Relaxed structures: Ge2S3Se

In a sheet of Ge2S3Se, every Ge atom was replaced by Zr, Mo or Hf. Each began in the structure of Ge2S3Se, and the atoms and the in-plane lattice relaxed within its symmetry.

A sheet of Mo2S3Se, relaxed in r2SCAN (VASP):
6
Lattice="5.8072 0 0 0 3.2036 0 0 0 16.072" pbc="T T F"
S 1.95 0 6.223
S 4.808 1.602 6.686
Mo 2.558 1.602 7.865
Mo 0.325 0 8.023
Se 3.913 0 9.444
S 0.965 1.602 9.655

A sheet of Mo2S3Se, relaxed in PBEsol (VASP):
6
Lattice="5.7518 0 0 0 3.1482 0 0 0 16.072" pbc="T T F"
S 1.916 0 6.217
S 4.749 1.574 6.683
Mo 2.544 1.574 7.862
Mo 0.316 0 8.023
Se 3.886 0 9.45
S 0.969 1.574 9.66

A sheet of Hf2S3Se, relaxed in r2SCAN (VASP):
6
Lattice="6.3537 0 0 0 3.6702 0 0 0 16.144" pbc="T T F"
S 2.127 0 6.572
S 5.287 1.835 6.582
Hf 0.013 0 7.984
Hf 3.163 1.835 7.977
S 1.056 1.835 9.397
Se 4.238 0 9.592

A sheet of Hf2S3Se, relaxed in PBEsol (VASP):
6
Lattice="6.2648 0 0 0 3.6188 0 0 0 16.144" pbc="T T F"
S 2.098 0 6.557
S 5.213 1.809 6.565
Hf 0.012 0 7.983
Hf 3.118 1.809 7.975
S 1.041 1.809 9.414
Se 4.18 0 9.611

A sheet of Mo2S3Se, held on the lattice of Ge2S3Se, relaxed in r2SCAN (VASP):
6
Lattice="5.9923 0 0 0 3.4666 0 0 0 15.9298" pbc="T T F"
S 2.052 0 6.226
S 5.003 1.733 6.736
Mo 2.628 1.733 7.797
Mo 0.342 0 7.942
Se 3.982 0 9.271
S 0.974 1.733 9.509

A sheet of Mo2S3Se, held on the lattice of Ge2S3Se, relaxed in PBEsol (VASP):
6
Lattice="5.9474 0 0 0 3.4423 0 0 0 15.9298" pbc="T T F"
S 2.017 0 6.217
S 4.944 1.721 6.76
Mo 2.609 1.721 7.776
Mo 0.341 0 7.956
Se 3.972 0 9.259
S 0.987 1.721 9.513
